Relaxed structures: FeSn2

In FeSn2, one Fe atom in 8 was replaced by Ti, Nb or Ir. All runs used one cell of 24 atoms, in which the atoms and the lattice relaxed.

FeSn2 (I4/mcm), spin-polarized, not the ground state, relaxed in r2SCAN+rVV10:
{"group": "I4/mcm", "cell": {"a": 6.575, "c": 5.277}, "sites": [["Fe", "4a", 0, 0, 0.25], ["Sn", "8h", 0.1615, 0.3385, 0]]}

Ti substituting for Fe in FeSn2 (I4/mcm), 1 in 8, spin-polarized, not the ground state, relaxed in r2SCAN:
{"group": "I422", "cell": {"a": 9.451, "c": 10.612}, "sites": [["Fe", "2a", 0, 0, 0], ["Fe", "4c", 0, 0.5, 0], ["Fe", "4d", 0, 0.5, 0.25], ["Fe", "4e", 0, 0, 0.2449], ["Sn", "16k", 0.0883, 0.25, 0.8752], ["Sn", "16k", 0.089, 0.2552, 0.3727], ["Ti", "2b", 0, 0, 0.5]]}

Ti substituting for Fe in FeSn2 (I4/mcm), 1 in 8, spin-polarized, not the ground state, relaxed in PBEsol:
{"group": "I422", "cell": {"a": 9.193, "c": 10.534}, "sites": [["Fe", "2a", 0, 0, 0], ["Fe", "4c", 0, 0.5, 0], ["Fe", "4d", 0, 0.5, 0.25], ["Fe", "4e", 0, 0, 0.2498], ["Sn", "16k", 0.0874, 0.2487, 0.8743], ["Sn", "16k", 0.0883, 0.2559, 0.3719], ["Ti", "2b", 0, 0, 0.5]]}

Ti substituting for Fe in FeSn2 (I4/mcm), 1 in 8, spin-polarized, not the ground state, relaxed in r2SCAN+rVV10:
{"group": "I422", "cell": {"a": 9.395, "c": 10.568}, "sites": [["Fe", "2a", 0, 0, 0], ["Fe", "4c", 0, 0.5, 0], ["Fe", "4d", 0, 0.5, 0.25], ["Fe", "4e", 0, 0, 0.2451], ["Sn", "16k", 0.0884, 0.25, 0.8752], ["Sn", "16k", 0.0892, 0.2551, 0.3725], ["Ti", "2b", 0, 0, 0.5]]}

Nb substituting for Fe in FeSn2 (I4/mcm), 1 in 8, spin-polarized, not the ground state, relaxed in r2SCAN:
{"group": "I422", "cell": {"a": 9.459, "c": 10.649}, "sites": [["Fe", "2a", 0, 0, 0], ["Fe", "4c", 0, 0.5, 0], ["Fe", "4d", 0, 0.5, 0.25], ["Fe", "4e", 0, 0, 0.2406], ["Nb", "2b", 0, 0, 0.5], ["Sn", "16k", 0.0887, 0.2504, 0.8763], ["Sn", "16k", 0.0897, 0.2554, 0.3732]]}

Nb substituting for Fe in FeSn2 (I4/mcm), 1 in 8, spin-polarized, not the ground state, relaxed in PBEsol:
{"group": "I422", "cell": {"a": 9.216, "c": 10.532}, "sites": [["Fe", "2a", 0, 0, 0], ["Fe", "4c", 0, 0.5, 0], ["Fe", "4d", 0, 0.5, 0.25], ["Fe", "4e", 0, 0, 0.2465], ["Nb", "2b", 0, 0, 0.5], ["Sn", "16k", 0.0877, 0.2492, 0.8748], ["Sn", "16k", 0.0894, 0.2573, 0.3721]]}

Nb substituting for Fe in FeSn2 (I4/mcm), 1 in 8, spin-polarized, not the ground state, relaxed in r2SCAN+rVV10:
{"group": "I422", "cell": {"a": 9.406, "c": 10.6}, "sites": [["Fe", "2a", 0, 0, 0], ["Fe", "4c", 0, 0.5, 0], ["Fe", "4d", 0, 0.5, 0.25], ["Fe", "4e", 0, 0, 0.2407], ["Nb", "2b", 0, 0, 0.5], ["Sn", "16k", 0.0887, 0.2505, 0.8762], ["Sn", "16k", 0.0898, 0.2554, 0.3729]]}

Ir substituting for Fe in FeSn2 (I4/mcm), 1 in 8, spin-polarized, not the ground state, relaxed in r2SCAN:
{"group": "I422", "cell": {"a": 9.373, "c": 10.674}, "sites": [["Fe", "2a", 0, 0, 0], ["Fe", "4c", 0, 0.5, 0], ["Fe", "4d", 0, 0.5, 0.25], ["Fe", "4e", 0, 0, 0.2405], ["Ir", "2b", 0, 0, 0.5], ["Sn", "16k", 0.0892, 0.2508, 0.8761], ["Sn", "16k", 0.0897, 0.2509, 0.3751]]}

Ir substituting for Fe in FeSn2 (I4/mcm), 1 in 8, spin-polarized, not the ground state, relaxed in PBEsol:
{"group": "I422", "cell": {"a": 9.107, "c": 10.598}, "sites": [["Fe", "2a", 0, 0, 0], ["Fe", "4c", 0, 0.5, 0], ["Fe", "4d", 0, 0.5, 0.25], ["Fe", "4e", 0, 0, 0.2377], ["Ir", "2b", 0, 0, 0.5], ["Sn", "16k", 0.0871, 0.2514, 0.3718], ["Sn", "16k", 0.0888, 0.2511, 0.8761]]}

Ir substituting for Fe in FeSn2 (I4/mcm), 1 in 8, spin-polarized, not the ground state, relaxed in r2SCAN+rVV10:
{"group": "I422", "cell": {"a": 9.316, "c": 10.624}, "sites": [["Fe", "2a", 0, 0, 0], ["Fe", "4c", 0, 0.5, 0], ["Fe", "4d", 0, 0.5, 0.25], ["Fe", "4e", 0, 0, 0.2406], ["Ir", "2b", 0, 0, 0.5], ["Sn", "16k", 0.0893, 0.2508, 0.876], ["Sn", "16k", 0.0896, 0.2512, 0.3748]]}
